Relaxed structures: TaNbN2

Hydrostatic pressure was applied to TaNbN2. The atoms and the lattice relaxed at each pressure.

TaNbN2 (P2/m), unstable to distortion according to a learned potential, relaxed in LAK (VASP):
{"group": "P2/m", "cell": {"a": 5.712, "b": 3.119, "c": 7.622, "beta": 92.04}, "sites": [["N", "1a", 0, 0, 0], ["N", "1e", 0.5, 0.5, 0], ["N", "2m", 0.3692, 0, 0.6604], ["N", "2n", 0.2034, 0.5, 0.3208], ["Nb", "1c", 0, 0, 0.5], ["Nb", "2n", 0.167, 0.5, 0.8099], ["Ta", "1h", 0.5, 0.5, 0.5], ["Ta", "2m", 0.3166, 0, 0.1343]]}

TaNbN2 (P2/m), at 3 GPa, relaxed in LDA (VASP):
{"group": "P2/m", "cell": {"a": 5.335, "b": 3.073, "c": 7.523, "beta": 90.05}, "sites": [["N", "1a", 0, 0, 0], ["N", "1e", 0.5, 0.5, 0], ["N", "2m", 0.3439, 0, 0.6658], ["N", "2n", 0.1773, 0.5, 0.3319], ["Nb", "1c", 0, 0, 0.5], ["Nb", "2n", 0.1635, 0.5, 0.8269], ["Ta", "1h", 0.5, 0.5, 0.5], ["Ta", "2m", 0.3276, 0, 0.1593]]}

TaNbN2 (P2/m), at 3 GPa, relaxed in LAK (VASP):
{"group": "P2/m", "cell": {"a": 5.68, "b": 3.111, "c": 7.602, "beta": 91.92}, "sites": [["N", "1a", 0, 0, 0], ["N", "1e", 0.5, 0.5, 0], ["N", "2m", 0.3687, 0, 0.6608], ["N", "2n", 0.2025, 0.5, 0.3215], ["Nb", "1c", 0, 0, 0.5], ["Nb", "2n", 0.1666, 0.5, 0.8109], ["Ta", "1h", 0.5, 0.5, 0.5], ["Ta", "2m", 0.3173, 0, 0.1356]]}

TaNbN2 (P2/m), at 6 GPa, relaxed in LDA (VASP):
{"group": "P2/m", "cell": {"a": 5.32, "b": 3.066, "c": 7.503, "beta": 90.05}, "sites": [["N", "1a", 0, 0, 0], ["N", "1e", 0.5, 0.5, 0], ["N", "2m", 0.3436, 0, 0.6658], ["N", "2n", 0.1769, 0.5, 0.332], ["Nb", "1c", 0, 0, 0.5], ["Nb", "2n", 0.1636, 0.5, 0.8272], ["Ta", "1h", 0.5, 0.5, 0.5], ["Ta", "2m", 0.328, 0, 0.1597]]}

TaNbN2 (P2/m), at 6 GPa, relaxed in LAK (VASP):
{"group": "P2/m", "cell": {"a": 5.649, "b": 3.104, "c": 7.583, "beta": 91.8}, "sites": [["N", "1a", 0, 0, 0], ["N", "1e", 0.5, 0.5, 0], ["N", "2m", 0.3681, 0, 0.6612], ["N", "2n", 0.2017, 0.5, 0.3221], ["Nb", "1c", 0, 0, 0.5], ["Nb", "2n", 0.1663, 0.5, 0.8118], ["Ta", "1h", 0.5, 0.5, 0.5], ["Ta", "2m", 0.3177, 0, 0.1367]]}

TaNbN2 (P2/m), at 12 GPa, relaxed in LDA (VASP):
{"group": "P2/m", "cell": {"a": 5.295, "b": 3.051, "c": 7.463, "beta": 90.09}, "sites": [["N", "1a", 0, 0, 0], ["N", "1e", 0.5, 0.5, 0], ["N", "2m", 0.3428, 0, 0.6658], ["N", "2n", 0.176, 0.5, 0.3321], ["Nb", "1c", 0, 0, 0.5], ["Nb", "2n", 0.1637, 0.5, 0.8276], ["Ta", "1h", 0.5, 0.5, 0.5], ["Ta", "2m", 0.3287, 0, 0.1602]]}

TaNbN2 (P2/m), at 12 GPa, relaxed in LAK (VASP):
{"group": "P2/m", "cell": {"a": 5.594, "b": 3.09, "c": 7.548, "beta": 91.61}, "sites": [["N", "1a", 0, 0, 0], ["N", "1e", 0.5, 0.5, 0], ["N", "2m", 0.367, 0, 0.6618], ["N", "2n", 0.2002, 0.5, 0.3231], ["Nb", "1c", 0, 0, 0.5], ["Nb", "2n", 0.1658, 0.5, 0.8132], ["Ta", "1h", 0.5, 0.5, 0.5], ["Ta", "2m", 0.3192, 0, 0.1386]]}
